Relaxed structures: PtPdF5

One point defect at a time was put into PtPdF5: Pt-on-Pd antisite; Cu interstitial. The perfect cell has 28 atoms. Its lattice was held, and the atoms relaxed.

A neutral Pt-on-Pd antisite in PtPdF5 (C2/c), 28-atom cell, relaxed in r2SCAN:
{"group": "P-1", "cell": {"a": 7.779, "b": 7.862, "c": 7.862, "alpha": 95.53, "beta": 102.65, "gamma": 102.65}, "sites": [["F", "2i", 0.0026, 0.3159, 0.0408], ["F", "2i", 0.0228, 0.9551, 0.7623], ["F", "2i", 0.1755, 0.8663, 0.4617], ["F", "2i", 0.2065, 0.5386, 0.3421], ["F", "2i", 0.2149, 0.2767, 0.5269], ["F", "2i", 0.3045, 0.9858, 0.1526], ["F", "2i", 0.3056, 0.269, 0.9527], ["F", "2i", 0.3393, 0.6507, 0.048], ["F", "2i", 0.4436, 0.5389, 0.7533], ["F", "2i", 0.491, 0.7925, 0.556], ["Pd", "1b", 0, 0, 0.5], ["Pd", "2i", 0.2535, 0.7643, 0.2526], ["Pt", "1e", 0.5, 0.5, 0], ["Pt", "2i", 0.1489, 0.1561, 0.106], ["Pt", "2i", 0.3721, 0.3761, 0.3859]]}

A neutral Pt-on-Pd antisite in PtPdF5 (C2/c), 28-atom cell, relaxed in PBEsol:
{"group": "P-1", "cell": {"a": 7.736, "b": 7.841, "c": 7.841, "alpha": 95.45, "beta": 102.51, "gamma": 102.51}, "sites": [["F", "2i", 0.0254, 0.708, 0.9737], ["F", "2i", 0.0475, 0.9453, 0.7469], ["F", "2i", 0.1364, 0.8264, 0.4393], ["F", "2i", 0.2009, 0.5147, 0.3137], ["F", "2i", 0.219, 0.2745, 0.5352], ["F", "2i", 0.2813, 0.2427, 0.9612], ["F", "2i", 0.3035, 0.9939, 0.1818], ["F", "2i", 0.372, 0.6815, 0.0591], ["F", "2i", 0.445, 0.5566, 0.7567], ["F", "2i", 0.4788, 0.7899, 0.5265], ["Pd", "1b", 0, 0, 0.5], ["Pd", "2i", 0.2531, 0.7551, 0.2507], ["Pt", "1e", 0.5, 0.5, 0], ["Pt", "2i", 0.1283, 0.1419, 0.1116], ["Pt", "2i", 0.374, 0.3658, 0.3877]]}

A neutral Cu interstitial in PtPdF5 (C2/c), 28-atom cell, spin-polarized, relaxed in r2SCAN:
29
Lattice="-7.778 0 0.1341 1.8073 -5.8204 4.9658 1.8073 5.8204 4.9658" pbc="T T T"
F -2.097 -0.608 0.978
Pt -0.43 0.424 1.407
F -6.915 -1.092 1.561
F -6.69 1.53 1.87
Pd 0.857 -2.808 2.438
F -3.046 0.918 3.284
F -2.25 -1.659 3.548
F -4.829 3.827 3.551
F -5.303 -2.397 3.68
Pt -1.412 0.044 3.888
F -1.895 3.875 4.076
F -0.313 1.668 4.191
F 0.284 -0.832 4.49
Pd -3.858 -3.321 4.756
Pd -0.372 3.365 5.194
F -4.527 0.831 5.623
F -3.842 -1.587 5.74
Cu 1.691 -0.396 5.714
F -2.345 -3.842 5.846
Pt -2.774 0.041 6.132
F 0.356 -3.727 6.266
F 1.058 2.514 6.343
F -1.95 1.719 6.571
F -1.127 -0.83 6.735
Pd -1.259 -2.881 7.473
F 2.19 -1.037 7.48
F 2.628 1.315 8.432
Pt -3.975 -0.281 8.481
F -2.324 0.537 9.203

A neutral Cu interstitial in PtPdF5 (C2/c), 28-atom cell, spin-polarized, relaxed in PBEsol (doubtful):
29
Lattice="-7.7342 0 0.1437 1.7909 -5.8013 4.9611 1.7909 5.8013 4.9611" pbc="T T T"
F -2.139 -0.685 1.001
Pt -0.477 0.364 1.361
F -6.862 -1.097 1.512
F -6.717 1.509 1.793
Pd -6.86 -2.781 2.55
F -3.027 0.903 3.291
F -5.194 -2.359 3.543
F -2.245 -1.678 3.589
F -4.802 3.85 3.585
Pt -1.388 0.021 3.897
F -1.906 3.786 4.065
F -0.248 1.621 4.167
F 0.288 -0.859 4.523
Pd -3.877 -3.267 4.779
Pd -0.37 3.296 5.182
F -4.462 0.918 5.647
F -3.931 -1.518 5.712
Cu 1.671 -0.292 5.723
F -2.402 -3.77 5.955
Pt -2.764 0.034 6.14
F 0.256 -3.802 6.226
F 1.038 2.484 6.365
F -1.857 1.668 6.572
F -1.152 -0.906 6.736
Pd -1.273 -2.901 7.497
F 2.179 -0.957 7.527
Pt -3.932 -0.221 8.507
F 2.636 1.377 8.456
F -2.259 0.588 9.194
